Relaxed structures: BaSrIn

Films of BaSrIn with (110) faces were cut to different thicknesses. Each has the bulk's composition, and bare surfaces. The in-plane lattice was held at the bulk's, and all atoms relaxed.

BaSrIn (F-43m), relaxed in PBEsol:
{"group": "F-43m", "cell": {"a": 8.144}, "sites": [["Ba", "4a", 0, 0, 0], ["In", "4c", 0.25, 0.25, 0.25], ["Sr", "4b", 0, 0, 0.5]]}

The (110) surface of BaSrIn (F-43m), 5.8 Å film, relaxed in r2SCAN:
6
Lattice="8.2863 0 0 0 5.8593 0 0 0 15.8794" pbc="T T F"
Ba 4.248 2.93 6.229
Sr 8.107 2.93 6.748
In 6.289 0 6.774
Sr 3.964 0 9.131
In 2.146 2.93 9.105
Ba 0.105 0 9.651

The (110) surface of BaSrIn (F-43m), 5.8 Å film, relaxed in PBEsol:
6
Lattice="8.1441 0 0 0 5.7588 0 0 0 15.8794" pbc="T T F"
Ba 4.16 2.879 6.323
Sr 7.996 2.879 6.685
In 6.168 0 6.774
In 2.096 2.879 9.105
Sr 3.924 0 9.195
Ba 0.088 0 9.557

The (110) surface of BaSrIn (F-43m), 8.6 Å film, relaxed in r2SCAN:
9
Lattice="8.2863 0 0 0 5.8593 0 0 0 18.7588" pbc="T T F"
Ba 4.167 2.93 6.447
In 6.255 0 6.623
Sr 8.07 2.93 6.759
Ba 0.125 0 9.379
Sr 4.225 0 9.379
In 2.167 2.93 9.379
Sr 8.07 2.93 12
In 6.255 0 12.136
Ba 4.167 2.93 12.311

The (110) surface of BaSrIn (F-43m), 8.6 Å film, relaxed in PBEsol:
9
Lattice="8.1441 0 0 0 5.7588 0 0 0 18.7588" pbc="T T F"
Ba 4.1 2.879 6.491
In 6.145 0 6.633
Sr 7.956 2.879 6.768
Ba 0.068 0 9.379
Sr 4.158 0 9.379
In 2.131 2.879 9.379
Sr 7.956 2.879 11.99
In 6.145 0 12.126
Ba 4.1 2.879 12.267

The (110) surface of BaSrIn (F-43m), 11.5 Å film, relaxed in r2SCAN:
12
Lattice="8.2863 0 0 0 5.8593 0 0 0 21.6382" pbc="T T F"
Ba 4.197 2.93 6.369
In 6.243 0 6.645
Sr 8.074 2.93 6.702
In 2.126 2.93 9.254
Sr 4.176 0 9.366
Ba 0.042 0 9.473
Ba 4.186 2.93 12.165
Sr 0.033 2.93 12.272
In 6.269 0 12.384
Sr 3.931 0 14.937
In 2.1 2.93 14.993
Ba 0.054 0 15.269

The (110) surface of BaSrIn (F-43m), 11.5 Å film, relaxed in PBEsol:
12
Lattice="8.1441 0 0 0 5.7588 0 0 0 21.6382" pbc="T T F"
Ba 4.126 2.879 6.452
In 6.135 0 6.685
Sr 7.96 2.879 6.737
In 2.086 2.879 9.288
Sr 4.104 0 9.396
Ba 0.021 0 9.486
Sr 0.032 2.879 12.242
Ba 4.093 2.879 12.152
In 6.158 0 12.35
Sr 3.888 0 14.901
In 2.063 2.879 14.954
Ba 0.054 0 15.186

The (110) surface of BaSrIn (F-43m), 14.4 Å film, relaxed in r2SCAN:
15
Lattice="8.2863 0 0 0 5.8593 0 0 0 24.5175" pbc="T T F"
Ba 4.158 2.93 6.364
In 6.222 0 6.61
Sr 8.049 2.93 6.691
In 2.124 2.93 9.288
Ba 0.067 0 9.408
Sr 4.186 0 9.359
In 6.256 0 12.259
Sr 0.023 2.93 12.259
Ba 4.182 2.93 12.259
Ba 0.067 0 15.109
Sr 4.186 0 15.158
In 2.124 2.93 15.229
Sr 8.049 2.93 17.826
In 6.222 0 17.907
Ba 4.158 2.93 18.153

The (110) surface of BaSrIn (F-43m), 14.4 Å film, relaxed in PBEsol:
15
Lattice="8.1441 0 0 0 5.7588 0 0 0 24.5175" pbc="T T F"
Ba 4.089 2.879 6.464
In 6.114 0 6.675
Sr 7.935 2.879 6.756
In 2.089 2.879 9.34
Ba 0.046 0 9.447
Sr 4.115 0 9.404
In 6.141 0 12.259
Sr 0.02 2.879 12.259
Ba 4.109 2.879 12.259
Ba 0.046 0 15.071
Sr 4.115 0 15.113
In 2.089 2.879 15.177
In 6.114 0 17.843
Sr 7.935 2.879 17.761
Ba 4.089 2.879 18.054
